Relaxed structures: Sn3Ge12Pb

A uniaxial stress strained Sn3Ge12Pb along [11-20]. Positive strain is tensile. Indices refer to the conventional cell of the ordered crystal (P3m1). The atoms and the rest of the lattice relaxed, so that the only stress is the imposed one.

Sn3Ge12Pb (P3m1), relaxed in optPBE-vdW (VASP) (doubtful: the cell's symmetry or starting geometry may have kept it from a lower structure):
{"group": "P3m1", "cell": {"a": 4.262, "c": 28.06}, "sites": [["Ge", "1a", 0, 0, 0.0461], ["Ge", "1a", 0, 0, 0.2052], ["Ge", "1a", 0, 0, 0.4533], ["Ge", "1a", 0, 0, 0.7016], ["Ge", "1a", 0, 0, 0.7908], ["Ge", "1b", "1/3", "2/3", 0.1778], ["Ge", "1b", "1/3", "2/3", 0.584], ["Ge", "1b", "1/3", "2/3", 0.674], ["Ge", "1c", "2/3", "1/3", 0.3357], ["Ge", "1c", "2/3", "1/3", 0.4257], ["Ge", "1c", "2/3", "1/3", 0.8184], ["Ge", "1c", "2/3", "1/3", 0.9082], ["Pb", "1a", 0, 0, 0.9479], ["Sn", "1a", 0, 0, 0.3012], ["Sn", "1a", 0, 0, 0.5493], ["Sn", "1b", "1/3", "2/3", 0.0806]]}

Sn3Ge12Pb (P3m1), -1% uniaxial strain along [11-20], relaxed in r2SCAN (VASP):
{"group": "Cm", "cell": {"a": 7.28, "b": 4.145, "c": 27.576, "beta": 90.04}, "sites": [["Ge", "2a", 0.0004, 0, 0.795], ["Ge", "2a", 0.1674, 0.5, 0.3259], ["Ge", "2a", 0.1682, 0.5, 0.8224], ["Ge", "2a", 0.1682, 0.5, 0.4156], ["Ge", "2a", 0.3314, 0, 0.1815], ["Ge", "2a", 0.3318, 0, 0.664], ["Ge", "2a", 0.3321, 0, 0.5742], ["Ge", "2a", 0.3323, 0, 0.092], ["Ge", "2a", 0.4992, 0.5, 0.2091], ["Ge", "2a", 0.4995, 0.5, 0.2983], ["Ge", "2a", 0.4996, 0.5, 0.9544], ["Ge", "2a", 0.5, 0.5, 0.5466], ["Pb", "2a", 0.0015, 0, 0.0523], ["Sn", "2a", 0.0007, 0, 0.6989], ["Sn", "2a", 0.168, 0.5, 0.9195], ["Sn", "2a", 0.4994, 0.5, 0.4506]]}

Sn3Ge12Pb (P3m1), -1% uniaxial strain along [11-20], relaxed in PBEsol (GPAW):
{"group": "Cm", "cell": {"a": 7.278, "b": 4.14, "c": 27.53, "beta": 90.02}, "sites": [["Ge", "2a", 0.0001, 0, 0.5467], ["Ge", "2a", 0.0006, 0, 0.795], ["Ge", "2a", 0.1681, 0.5, 0.4159], ["Ge", "2a", 0.1682, 0.5, 0.3259], ["Ge", "2a", 0.1687, 0.5, 0.8223], ["Ge", "2a", 0.3309, 0, 0.1815], ["Ge", "2a", 0.3314, 0, 0.6642], ["Ge", "2a", 0.3318, 0, 0.5741], ["Ge", "2a", 0.3323, 0, 0.0917], ["Ge", "2a", 0.4989, 0.5, 0.9542], ["Ge", "2a", 0.4992, 0.5, 0.209], ["Ge", "2a", 0.4999, 0.5, 0.2984], ["Pb", "2a", 0.0025, 0, 0.0518], ["Sn", "2a", 0.0006, 0, 0.6991], ["Sn", "2a", 0.1677, 0.5, 0.9192], ["Sn", "2a", 0.4991, 0.5, 0.4509]]}

Sn3Ge12Pb (P3m1), -1% uniaxial strain along [11-20], relaxed in optPBE-vdW (VASP) (doubtful: the cell's symmetry or starting geometry may have kept it from a lower structure):
{"group": "Cm", "cell": {"a": 7.413, "b": 4.218, "c": 28.109, "beta": 90.02}, "sites": [["Ge", "2a", 0.0009, 0, 0.7946], ["Ge", "2a", 0.168, 0.5, 0.3262], ["Ge", "2a", 0.1684, 0.5, 0.4159], ["Ge", "2a", 0.1689, 0.5, 0.822], ["Ge", "2a", 0.3307, 0, 0.1818], ["Ge", "2a", 0.3313, 0, 0.664], ["Ge", "2a", 0.3317, 0, 0.5742], ["Ge", "2a", 0.3323, 0, 0.0923], ["Ge", "2a", 0.4989, 0.5, 0.9539], ["Ge", "2a", 0.499, 0.5, 0.2095], ["Ge", "2a", 0.4999, 0.5, 0.5466], ["Ge", "2a", 0.4999, 0.5, 0.2985], ["Pb", "2a", 0.0027, 0, 0.0518], ["Sn", "2a", 0.0002, 0, 0.6987], ["Sn", "2a", 0.1677, 0.5, 0.919], ["Sn", "2a", 0.4995, 0.5, 0.4509]]}

Sn3Ge12Pb (P3m1), -0.5% uniaxial strain along [11-20], relaxed in r2SCAN (VASP):
{"group": "Cm", "cell": {"a": 7.268, "b": 4.166, "c": 27.56, "beta": 90.02}, "sites": [["Ge", "2a", 0.0006, 0, 0.795], ["Ge", "2a", 0.1673, 0.5, 0.4156], ["Ge", "2a", 0.1673, 0.5, 0.3258], ["Ge", "2a", 0.1678, 0.5, 0.8225], ["Ge", "2a", 0.3322, 0, 0.1814], ["Ge", "2a", 0.3324, 0, 0.6641], ["Ge", "2a", 0.3325, 0, 0.5742], ["Ge", "2a", 0.3329, 0, 0.0918], ["Ge", "2a", 0.4995, 0.5, 0.209], ["Ge", "2a", 0.4998, 0.5, 0.9544], ["Ge", "2a", 0.4999, 0.5, 0.2982], ["Ge", "2a", 0.4999, 0.5, 0.5466], ["Pb", "2a", 0.001, 0, 0.0524], ["Sn", "2a", 0.0005, 0, 0.6989], ["Sn", "2a", 0.1673, 0.5, 0.9196], ["Sn", "2a", 0.4992, 0.5, 0.4506]]}

Sn3Ge12Pb (P3m1), -0.5% uniaxial strain along [11-20], relaxed in PBEsol (GPAW):
{"group": "Cm", "cell": {"a": 7.263, "b": 4.161, "c": 27.496, "beta": 90.02}, "sites": [["Ge", "2a", 0.0001, 0, 0.2984], ["Ge", "2a", 0.0001, 0, 0.5467], ["Ge", "2a", 0.0004, 0, 0.7951], ["Ge", "2a", 0.1674, 0.5, 0.4159], ["Ge", "2a", 0.1676, 0.5, 0.3258], ["Ge", "2a", 0.1678, 0.5, 0.8225], ["Ge", "2a", 0.3319, 0, 0.1814], ["Ge", "2a", 0.3321, 0, 0.6643], ["Ge", "2a", 0.3325, 0, 0.5741], ["Ge", "2a", 0.3327, 0, 0.0914], ["Ge", "2a", 0.4994, 0.5, 0.2088], ["Ge", "2a", 0.4997, 0.5, 0.9543], ["Pb", "2a", 0.0012, 0, 0.052], ["Sn", "2a", 0.0003, 0, 0.6991], ["Sn", "2a", 0.1675, 0.5, 0.9195], ["Sn", "2a", 0.4992, 0.5, 0.4508]]}

Sn3Ge12Pb (P3m1), -0.5% uniaxial strain along [11-20], relaxed in optPBE-vdW (VASP) (doubtful: the cell's symmetry or starting geometry may have kept it from a lower structure):
{"group": "Cm", "cell": {"a": 7.404, "b": 4.24, "c": 28.089, "beta": 90.01}, "sites": [["Ge", "2a", 0.0006, 0, 0.7946], ["Ge", "2a", 0.1675, 0.5, 0.416], ["Ge", "2a", 0.1676, 0.5, 0.3261], ["Ge", "2a", 0.1682, 0.5, 0.822], ["Ge", "2a", 0.3315, 0, 0.1818], ["Ge", "2a", 0.3321, 0, 0.6641], ["Ge", "2a", 0.3322, 0, 0.5742], ["Ge", "2a", 0.3332, 0, 0.0921], ["Ge", "2a", 0.4989, 0.5, 0.9538], ["Ge", "2a", 0.4993, 0.5, 0.2095], ["Ge", "2a", 0.4999, 0.5, 0.5467], ["Ge", "2a", 0.4999, 0.5, 0.2986], ["Pb", "2a", 0.0027, 0, 0.0518], ["Sn", "2a", 0.0002, 0, 0.6987], ["Sn", "2a", 0.1669, 0.5, 0.9191], ["Sn", "2a", 0.4993, 0.5, 0.4509]]}

Sn3Ge12Pb (P3m1), +0.5% uniaxial strain along [11-20], relaxed in r2SCAN (VASP):
{"group": "Cm", "cell": {"a": 7.238, "b": 4.208, "c": 27.533, "beta": 90.01}, "sites": [["Ge", "2a", 0, 0, 0.7951], ["Ge", "2a", 0.0003, 0, 0.5466], ["Ge", "2a", 0.1659, 0.5, 0.1814], ["Ge", "2a", 0.166, 0.5, 0.6642], ["Ge", "2a", 0.1661, 0.5, 0.5742], ["Ge", "2a", 0.1662, 0.5, 0.0917], ["Ge", "2a", 0.3337, 0, 0.4158], ["Ge", "2a", 0.3338, 0, 0.3258], ["Ge", "2a", 0.3339, 0, 0.8225], ["Ge", "2a", 0.4998, 0.5, 0.2089], ["Ge", "2a", 0.4998, 0.5, 0.2983], ["Ge", "2a", 0.4999, 0.5, 0.9543], ["Pb", "2a", 0.0008, 0, 0.0524], ["Sn", "2a", 0.0007, 0, 0.6988], ["Sn", "2a", 0.3341, 0, 0.9197], ["Sn", "2a", 0.499, 0.5, 0.4505]]}

Sn3Ge12Pb (P3m1), +0.5% uniaxial strain along [11-20], relaxed in PBEsol (GPAW):
{"group": "Cm", "cell": {"a": 7.227, "b": 4.203, "c": 27.47, "beta": 90.01}, "sites": [["Ge", "2a", 0.0001, 0, 0.5468], ["Ge", "2a", 0.0002, 0, 0.2984], ["Ge", "2a", 0.0003, 0, 0.7952], ["Ge", "2a", 0.1655, 0.5, 0.6644], ["Ge", "2a", 0.1656, 0.5, 0.1814], ["Ge", "2a", 0.1659, 0.5, 0.5741], ["Ge", "2a", 0.166, 0.5, 0.0913], ["Ge", "2a", 0.334, 0, 0.416], ["Ge", "2a", 0.3343, 0, 0.3257], ["Ge", "2a", 0.3343, 0, 0.8225], ["Ge", "2a", 0.4996, 0.5, 0.2087], ["Ge", "2a", 0.4999, 0.5, 0.9542], ["Pb", "2a", 0.0007, 0, 0.0521], ["Sn", "2a", 0.0002, 0, 0.699], ["Sn", "2a", 0.3341, 0, 0.9196], ["Sn", "2a", 0.4993, 0.5, 0.4507]]}

Sn3Ge12Pb (P3m1), +0.5% uniaxial strain along [11-20], relaxed in optPBE-vdW (VASP) (doubtful: the cell's symmetry or starting geometry may have kept it from a lower structure):
{"group": "Cm", "cell": {"a": 7.346, "b": 4.282, "c": 28.091, "beta": 90.05}, "sites": [["Ge", "2a", 0.0001, 0, 0.4533], ["Ge", "2a", 0.0011, 0, 0.7013], ["Ge", "2a", 0.0013, 0, 0.7904], ["Ge", "2a", 0.1652, 0.5, 0.3359], ["Ge", "2a", 0.1653, 0.5, 0.4258], ["Ge", "2a", 0.1665, 0.5, 0.9077], ["Ge", "2a", 0.1668, 0.5, 0.8181], ["Ge", "2a", 0.3333, 0, 0.1781], ["Ge", "2a", 0.3344, 0, 0.5839], ["Ge", "2a", 0.3355, 0, 0.6738], ["Ge", "2a", 0.4971, 0.5, 0.0463], ["Ge", "2a", 0.4989, 0.5, 0.2055], ["Pb", "2a", 0.0029, 0, 0.9483], ["Sn", "2a", 0.0001, 0, 0.3013], ["Sn", "2a", 0.3322, 0, 0.081], ["Sn", "2a", 0.4991, 0.5, 0.5491]]}

Sn3Ge12Pb (P3m1), +1% uniaxial strain along [11-20], relaxed in r2SCAN (VASP):
{"group": "Cm", "cell": {"a": 7.227, "b": 4.229, "c": 27.516, "beta": 90.02}, "sites": [["Ge", "2a", 0.0002, 0, 0.7951], ["Ge", "2a", 0.0004, 0, 0.5467], ["Ge", "2a", 0.1651, 0.5, 0.1815], ["Ge", "2a", 0.1654, 0.5, 0.6642], ["Ge", "2a", 0.1656, 0.5, 0.0917], ["Ge", "2a", 0.1658, 0.5, 0.5741], ["Ge", "2a", 0.3342, 0, 0.3258], ["Ge", "2a", 0.3343, 0, 0.4158], ["Ge", "2a", 0.3345, 0, 0.8224], ["Ge", "2a", 0.4995, 0.5, 0.2089], ["Ge", "2a", 0.4997, 0.5, 0.2984], ["Ge", "2a", 0.4998, 0.5, 0.9542], ["Pb", "2a", 0.0012, 0, 0.0524], ["Sn", "2a", 0.0008, 0, 0.6987], ["Sn", "2a", 0.3348, 0, 0.9197], ["Sn", "2a", 0.4989, 0.5, 0.4505]]}

Sn3Ge12Pb (P3m1), +1% uniaxial strain along [11-20], relaxed in PBEsol (GPAW):
{"group": "Cm", "cell": {"a": 7.212, "b": 4.224, "c": 27.461, "beta": 90.02}, "sites": [["Ge", "2a", 0.0001, 0, 0.5468], ["Ge", "2a", 0.0003, 0, 0.2985], ["Ge", "2a", 0.0006, 0, 0.7952], ["Ge", "2a", 0.1647, 0.5, 0.6645], ["Ge", "2a", 0.1647, 0.5, 0.1815], ["Ge", "2a", 0.1652, 0.5, 0.574], ["Ge", "2a", 0.1652, 0.5, 0.0913], ["Ge", "2a", 0.3348, 0, 0.4161], ["Ge", "2a", 0.335, 0, 0.3257], ["Ge", "2a", 0.3353, 0, 0.8223], ["Ge", "2a", 0.4993, 0.5, 0.9541], ["Ge", "2a", 0.4995, 0.5, 0.2088], ["Pb", "2a", 0.0012, 0, 0.052], ["Sn", "2a", 0.0004, 0, 0.699], ["Sn", "2a", 0.3345, 0, 0.9195], ["Sn", "2a", 0.4991, 0.5, 0.4507]]}

Sn3Ge12Pb (P3m1), +1% uniaxial strain along [11-20], relaxed in optPBE-vdW (VASP) (doubtful: the cell's symmetry or starting geometry may have kept it from a lower structure):
{"group": "Cm", "cell": {"a": 7.333, "b": 4.303, "c": 28.08, "beta": 90.05}, "sites": [["Ge", "2a", 0.0004, 0, 0.4533], ["Ge", "2a", 0.0012, 0, 0.7904], ["Ge", "2a", 0.0012, 0, 0.7013], ["Ge", "2a", 0.1644, 0.5, 0.3358], ["Ge", "2a", 0.165, 0.5, 0.4259], ["Ge", "2a", 0.1655, 0.5, 0.9078], ["Ge", "2a", 0.1661, 0.5, 0.8181], ["Ge", "2a", 0.3339, 0, 0.1782], ["Ge", "2a", 0.3352, 0, 0.5838], ["Ge", "2a", 0.3362, 0, 0.6738], ["Ge", "2a", 0.4969, 0.5, 0.0464], ["Ge", "2a", 0.4988, 0.5, 0.2055], ["Pb", "2a", 0.0031, 0, 0.9483], ["Sn", "2a", 0.0003, 0, 0.3014], ["Sn", "2a", 0.3327, 0, 0.081], ["Sn", "2a", 0.4991, 0.5, 0.5492]]}

Sn3Ge12Pb (P3m1), +1% uniaxial strain along [11-20], other dimensions held, relaxed in r2SCAN (VASP):
{"group": "Cm", "cell": {"a": 7.252, "b": 4.229, "c": 27.548, "beta": 90.0}, "sites": [["Ge", "2a", 0.0009, 0, 0.205], ["Ge", "2a", 0.1653, 0.5, 0.8185], ["Ge", "2a", 0.1654, 0.5, 0.3357], ["Ge", "2a", 0.1656, 0.5, 0.4259], ["Ge", "2a", 0.1658, 0.5, 0.9083], ["Ge", "2a", 0.3341, 0, 0.6742], ["Ge", "2a", 0.3342, 0, 0.5841], ["Ge", "2a", 0.3349, 0, 0.1776], ["Ge", "2a", 0.4994, 0.5, 0.7911], ["Ge", "2a", 0.4997, 0.5, 0.0458], ["Ge", "2a", 0.4999, 0.5, 0.4533], ["Ge", "2a", 0.5, 0.5, 0.7016], ["Pb", "2a", 0.001, 0, 0.9476], ["Sn", "2a", 0.0004, 0, 0.3013], ["Sn", "2a", 0.3343, 0, 0.0803], ["Sn", "2a", 0.4992, 0.5, 0.5495]]}

Sn3Ge12Pb (P3m1), +1% uniaxial strain along [11-20], other dimensions held, relaxed in PBEsol (GPAW):
{"group": "Cm", "cell": {"a": 7.243, "b": 4.224, "c": 27.488, "beta": 90.0}, "sites": [["Ge", "2a", 0, 0, 0.4532], ["Ge", "2a", 0.0003, 0, 0.7016], ["Ge", "2a", 0.0005, 0, 0.2048], ["Ge", "2a", 0.1651, 0.5, 0.3355], ["Ge", "2a", 0.1652, 0.5, 0.8186], ["Ge", "2a", 0.1655, 0.5, 0.4259], ["Ge", "2a", 0.1657, 0.5, 0.9088], ["Ge", "2a", 0.3343, 0, 0.5839], ["Ge", "2a", 0.3346, 0, 0.6743], ["Ge", "2a", 0.3347, 0, 0.1776], ["Ge", "2a", 0.4995, 0.5, 0.7913], ["Ge", "2a", 0.4998, 0.5, 0.0459], ["Pb", "2a", 0.0009, 0, 0.9479], ["Sn", "2a", 0.0002, 0, 0.3011], ["Sn", "2a", 0.3345, 0, 0.0803], ["Sn", "2a", 0.4993, 0.5, 0.5494]]}

Sn3Ge12Pb (P3m1), +1% uniaxial strain along [11-20], other dimensions held, relaxed in optPBE-vdW (VASP) (doubtful: the cell's symmetry or starting geometry may have kept it from a lower structure):
{"group": "Cm", "cell": {"a": 7.38, "b": 4.303, "c": 28.054, "beta": 90.0}, "sites": [["Ge", "2a", 0.0001, 0, 0.4533], ["Ge", "2a", 0.0002, 0, 0.7014], ["Ge", "2a", 0.0006, 0, 0.2053], ["Ge", "2a", 0.1652, 0.5, 0.8183], ["Ge", "2a", 0.1654, 0.5, 0.3356], ["Ge", "2a", 0.1655, 0.5, 0.4258], ["Ge", "2a", 0.1659, 0.5, 0.9082], ["Ge", "2a", 0.3343, 0, 0.5838], ["Ge", "2a", 0.3346, 0, 0.6739], ["Ge", "2a", 0.335, 0, 0.178], ["Ge", "2a", 0.4986, 0.5, 0.0464], ["Ge", "2a", 0.4996, 0.5, 0.7907], ["Pb", "2a", 0.0018, 0, 0.9481], ["Sn", "2a", 0.0006, 0, 0.3014], ["Sn", "2a", 0.3334, 0, 0.0807], ["Sn", "2a", 0.4991, 0.5, 0.5493]]}
